Relaxed structures: K2ZnZrO4

In K2ZnZrO4, every O atom was replaced by S or Se. Each began in the structure of K2ZnZrO4, and the atoms and the lattice relaxed within its symmetry.

K2ZnZrO4 (F-43m), unstable to distortion according to a learned potential, relaxed in PBE (VASP):
{"group": "F-43m", "cell": {"a": 8.966}, "sites": [["K", "4b", 0, 0, 0.5], ["K", "4d", 0.25, 0.25, 0.75], ["O", "16e", 0.1244, 0.1244, 0.1244], ["Zn", "4a", 0, 0, 0], ["Zr", "4c", 0.25, 0.25, 0.25]]}
